Computed properties of TaNbW2Ge2Si6 (Pc)

TaNbW2Ge2Si6 was built from NbWGeSi3 (Cm; itself made from WSi2 by substitution) by making a 2 + 2 superlattice of Nb and Ta (010) planes (on the ordered crystal's own axes).

Structure relaxed by r2SCAN in the program VASP. Relaxed separately: PBEsol (Quantum ESPRESSO) and the machine-learned potential PET-MAD-S 1.6.

Computing times, on virtual CPUs of a shared server
Method | k-points | One run
r2SCAN (VASP) | 5×5×4 | not given
r2SCAN (GPAW) | 5×5×4 | 32 min on 8 CPUs
PBEsol (Quantum ESPRESSO) | 5×5×4 | not given
PET-MAD-S 1.6 | n/a | under 1 s on 1 CPU
One run is the wall time to compute the 24-atom cell from scratch, at fixed geometry with those k-points, plus any analysis of its bands, orbitals and charges, which differs between methods.

The density of states is a broadened average over interpolated bands, and can be 20% or more from the value at the Fermi level itself.

Formation energy (eV/atom): r2SCAN gives −0.269, PBEsol gives −0.413, PET-MAD-S 1.6 gives −0.269
Volume per atom (Å³): r2SCAN gives 14.37, PBEsol gives 14.23, PET-MAD-S 1.6 gives 14.29
Bulk modulus (GPa): PET-MAD-S 1.6 gives 168
Density of states within 0.4 eV of E_F (states/eV per atom): r2SCAN gives 0.24, PBEsol gives 0.25

It has no band gap in r2SCAN, and the states at the Fermi level are mainly W d, Nb d and Ta d.

At 0 K, PET-MAD-S 1.6 finds no imaginary vibration at the zone centre.

The crystal is monoclinic, Pc (No. 7), with a = 6.557 Å, b = 6.531 Å, c = 8.684 Å, β = 112.0°. Its sites are Si 2a (0.658, 0.625, 0.334), 2a (0.658, 0.125, 0.335), 2a (0.335, 0.375, 0.165), 2a (0.335, 0.125, 0.665), 2a (0.178, 0.625, 0.336), 2a (0.178, 0.125, 0.336); Ge 2a (0.831, 0.375, 0.167), 2a (0.831, 0.125, 0.667); Ta 2a (0.003, 0.375, 0.499); Nb 2a (0.002, 0.125, 0.999); W 2a (0.495, 0.375, 0.498), 2a (0.495, 0.125, 0.998).